Relaxed structures: MgScCu3Ag

In MgScCu3Ag, every Sc atom was replaced by Y, In, Sn or Lu. Each began in the structure of MgScCu3Ag, and the atoms and the lattice relaxed within its symmetry.

MgScCu3Ag (R3m), relaxed in r2SCAN+SOC (our DFT code):
{"group": "R3m", "cell": {"a": 5.013, "c": 12.816}, "sites": [["Ag", "3a", 0, 0, 0.3762], ["Cu", "9b", 0.1669, 0.3339, 0.2086], ["Mg", "3a", 0, 0, 0.7537], ["Sc", "3a", 0, 0, 0.9945]]}

MgScCu3Ag (R3m), relaxed in HSE12s (our DFT code):
{"group": "R3m", "cell": {"a": 5.095, "c": 12.966}, "sites": [["Ag", "3a", 0, 0, 0.3759], ["Cu", "9b", 0.167, 0.3339, 0.2084], ["Mg", "3a", 0, 0, 0.7527], ["Sc", "3a", 0, 0, 0.9963]]}

MgYCu3Ag (R3m), relaxed in PBEsol (our DFT code):
{"group": "R3m", "cell": {"a": 5.104, "c": 12.893}, "sites": [["Ag", "3a", 0, 0, 0.6238], ["Cu", "9b", 0.0017, 0.5009, 0.1256], ["Mg", "3a", 0, 0, 0.2465], ["Y", "3a", 0, 0, 0.003]]}

MgYCu3Ag (R3m), relaxed in r2SCAN-L (VASP):
{"group": "R3m", "cell": {"a": 5.155, "c": 13.046}, "sites": [["Ag", "3a", 0, 0, 0.624], ["Cu", "9b", 0.0019, 0.5009, 0.1259], ["Mg", "3a", 0, 0, 0.2454], ["Y", "3a", 0, 0, 0.003]]}

MgYCu3Ag (R3m), relaxed in r2SCAN+SOC (our DFT code):
{"group": "R3m", "cell": {"a": 5.142, "c": 12.99}, "sites": [["Ag", "3a", 0, 0, 0.6238], ["Cu", "9b", 0.0021, 0.5011, 0.1257], ["Mg", "3a", 0, 0, 0.246], ["Y", "3a", 0, 0, 0.003]]}

MgYCu3Ag (R3m), relaxed in HSE12s (our DFT code):
{"group": "R3m", "cell": {"a": 5.225, "c": 13.158}, "sites": [["Ag", "3a", 0, 0, 0.6236], ["Cu", "9b", 0.002, 0.501, 0.1255], ["Mg", "3a", 0, 0, 0.2474], ["Y", "3a", 0, 0, 0.0024]]}

MgYCu3Ag (R3m), relaxed in HSE06 (our DFT code):
{"group": "R3m", "cell": {"a": 5.201, "c": 13.115}, "sites": [["Ag", "3a", 0, 0, 0.6236], ["Cu", "9b", 0.0022, 0.5011, 0.1256], ["Mg", "3a", 0, 0, 0.247], ["Y", "3a", 0, 0, 0.0027]]}

MgInCu3Ag (R3m), relaxed in PBEsol (our DFT code):
{"group": "R3m", "cell": {"a": 4.95, "c": 12.931}, "sites": [["Ag", "3a", 0, 0, 0.6238], ["Cu", "9b", 0.0003, 0.5002, 0.1246], ["In", "3a", 0, 0, 0.0072], ["Mg", "3a", 0, 0, 0.2451]]}

MgInCu3Ag (R3m), relaxed in r2SCAN-L (VASP):
{"group": "R3m", "cell": {"a": 4.992, "c": 13.212}, "sites": [["Ag", "3a", 0, 0, 0.3761], ["Cu", "9b", 0.1669, 0.3338, 0.2083], ["In", "3a", 0, 0, 0.9914], ["Mg", "3a", 0, 0, 0.7575]]}

MgInCu3Ag (R3m), relaxed in r2SCAN+SOC (our DFT code):
{"group": "R3m", "cell": {"a": 4.969, "c": 13.028}, "sites": [["Ag", "3a", 0, 0, 0.3763], ["Cu", "9b", 0.1669, 0.3337, 0.2088], ["In", "3a", 0, 0, 0.9919], ["Mg", "3a", 0, 0, 0.7555]]}

MgInCu3Ag (R3m), relaxed in HSE12s (our DFT code):
{"group": "R3m", "cell": {"a": 5.079, "c": 12.997}, "sites": [["Ag", "3a", 0, 0, 0.6243], ["Cu", "9b", 0.0004, 0.5002, 0.1248], ["In", "3a", 0, 0, 0.0048], ["Mg", "3a", 0, 0, 0.2465]]}

MgInCu3Ag (R3m), relaxed in HSE06 (our DFT code):
{"group": "R3m", "cell": {"a": 5.063, "c": 12.949}, "sites": [["Ag", "3a", 0, 0, 0.6243], ["Cu", "9b", 0.0003, 0.5002, 0.1248], ["In", "3a", 0, 0, 0.005], ["Mg", "3a", 0, 0, 0.2463]]}

MgSnCu3Ag (R3m), relaxed in PBEsol (our DFT code):
{"group": "R3m", "cell": {"a": 4.987, "c": 12.803}, "sites": [["Ag", "3a", 0, 0, 0.6236], ["Cu", "9b", 0.0011, 0.5005, 0.1244], ["Mg", "3a", 0, 0, 0.2463], ["Sn", "3a", 0, 0, 0.007]]}

MgSnCu3Ag (R3m), relaxed in r2SCAN-L (VASP):
{"group": "R3m", "cell": {"a": 5.037, "c": 12.984}, "sites": [["Ag", "3a", 0, 0, 0.3762], ["Cu", "9b", 0.1674, 0.3348, 0.2087], ["Mg", "3a", 0, 0, 0.7554], ["Sn", "3a", 0, 0, 0.9923]]}

MgSnCu3Ag (R3m), relaxed in r2SCAN+SOC (our DFT code):
{"group": "R3m", "cell": {"a": 5.009, "c": 12.867}, "sites": [["Ag", "3a", 0, 0, 0.3765], ["Cu", "9b", 0.1674, 0.3348, 0.209], ["Mg", "3a", 0, 0, 0.7539], ["Sn", "3a", 0, 0, 0.9924]]}

MgSnCu3Ag (R3m), relaxed in HSE12s (our DFT code):
{"group": "R3m", "cell": {"a": 5.056, "c": 13.112}, "sites": [["Ag", "3a", 0, 0, 0.3761], ["Cu", "9b", 0.1675, 0.335, 0.2087], ["Mg", "3a", 0, 0, 0.7554], ["Sn", "3a", 0, 0, 0.9926]]}

MgSnCu3Ag (R3m), relaxed in HSE06 (our DFT code):
{"group": "R3m", "cell": {"a": 5.041, "c": 13.063}, "sites": [["Ag", "3a", 0, 0, 0.624], ["Cu", "9b", 0.0015, 0.5008, 0.1247], ["Mg", "3a", 0, 0, 0.2447], ["Sn", "3a", 0, 0, 0.0073]]}

MgLuCu3Ag (R3m), relaxed in PBEsol (our DFT code):
{"group": "R3m", "cell": {"a": 5.057, "c": 12.802}, "sites": [["Ag", "3a", 0, 0, 0.376], ["Cu", "9b", 0.1672, 0.3344, 0.208], ["Lu", "3a", 0, 0, 0.9965], ["Mg", "3a", 0, 0, 0.7535]]}

MgLuCu3Ag (R3m), relaxed in r2SCAN-L (VASP):
{"group": "R3m", "cell": {"a": 5.11, "c": 12.959}, "sites": [["Ag", "3a", 0, 0, 0.3759], ["Cu", "9b", 0.1671, 0.3342, 0.2078], ["Lu", "3a", 0, 0, 0.9964], ["Mg", "3a", 0, 0, 0.7544]]}

MgLuCu3Ag (R3m), relaxed in r2SCAN+SOC (our DFT code):
{"group": "R3m", "cell": {"a": 5.085, "c": 12.881}, "sites": [["Ag", "3a", 0, 0, 0.624], ["Cu", "9b", 0.0012, 0.5006, 0.1254], ["Lu", "3a", 0, 0, 0.0035], ["Mg", "3a", 0, 0, 0.2461]]}

MgLuCu3Ag (R3m), relaxed in HSE12s (our DFT code):
{"group": "R3m", "cell": {"a": 5.184, "c": 13.081}, "sites": [["Ag", "3a", 0, 0, 0.6238], ["Cu", "9b", 0.0014, 0.5007, 0.1253], ["Lu", "3a", 0, 0, 0.0027], ["Mg", "3a", 0, 0, 0.2474]]}

MgLuCu3Ag (R3m), relaxed in HSE06 (our DFT code):
{"group": "R3m", "cell": {"a": 5.159, "c": 13.038}, "sites": [["Ag", "3a", 0, 0, 0.3761], ["Cu", "9b", 0.1675, 0.3349, 0.208], ["Lu", "3a", 0, 0, 0.997], ["Mg", "3a", 0, 0, 0.753]]}

MgLuCu3Ag (R3m), held on the lattice of MgScCu3Ag, relaxed in r2SCAN (our DFT code):
{"group": "R3m", "cell": {"a": 5.014, "c": 12.82}, "sites": [["Ag", "3a", 0, 0, 0.376], ["Cu", "9b", 0.1672, 0.3344, 0.2077], ["Lu", "3a", 0, 0, 0.9961], ["Mg", "3a", 0, 0, 0.7547]]}

MgLuCu3Ag (R3m), held on the lattice of MgScCu3Ag, relaxed in PBEsol (our DFT code):
{"group": "R3m", "cell": {"a": 4.983, "c": 12.741}, "sites": [["Ag", "3a", 0, 0, 0.376], ["Cu", "9b", 0.1671, 0.3343, 0.2079], ["Lu", "3a", 0, 0, 0.9962], ["Mg", "3a", 0, 0, 0.7542]]}

MgLuCu3Ag (R3m), held on the lattice of MgScCu3Ag, relaxed in r2SCAN-L (VASP):
{"group": "R3m", "cell": {"a": 5.034, "c": 12.887}, "sites": [["Ag", "3a", 0, 0, 0.3758], ["Cu", "9b", 0.1671, 0.3342, 0.2075], ["Lu", "3a", 0, 0, 0.9963], ["Mg", "3a", 0, 0, 0.7553]]}

MgLuCu3Ag (R3m), held on the lattice of MgScCu3Ag, relaxed in r2SCAN+SOC (our DFT code):
{"group": "R3m", "cell": {"a": 5.013, "c": 12.817}, "sites": [["Ag", "3a", 0, 0, 0.624], ["Cu", "9b", 0.0011, 0.5005, 0.1256], ["Lu", "3a", 0, 0, 0.0039], ["Mg", "3a", 0, 0, 0.2454]]}

MgLuCu3Ag (R3m), held on the lattice of MgScCu3Ag, relaxed in HSE12s (our DFT code):
{"group": "R3m", "cell": {"a": 5.095, "c": 12.966}, "sites": [["Ag", "3a", 0, 0, 0.6239], ["Cu", "9b", 0.0013, 0.5006, 0.1255], ["Lu", "3a", 0, 0, 0.003], ["Mg", "3a", 0, 0, 0.2466]]}

MgLuCu3Ag (R3m), held on the lattice of MgScCu3Ag, relaxed in HSE06 (our DFT code):
{"group": "R3m", "cell": {"a": 5.073, "c": 12.934}, "sites": [["Ag", "3a", 0, 0, 0.6239], ["Cu", "9b", 0.0014, 0.5007, 0.1255], ["Lu", "3a", 0, 0, 0.0033], ["Mg", "3a", 0, 0, 0.2462]]}
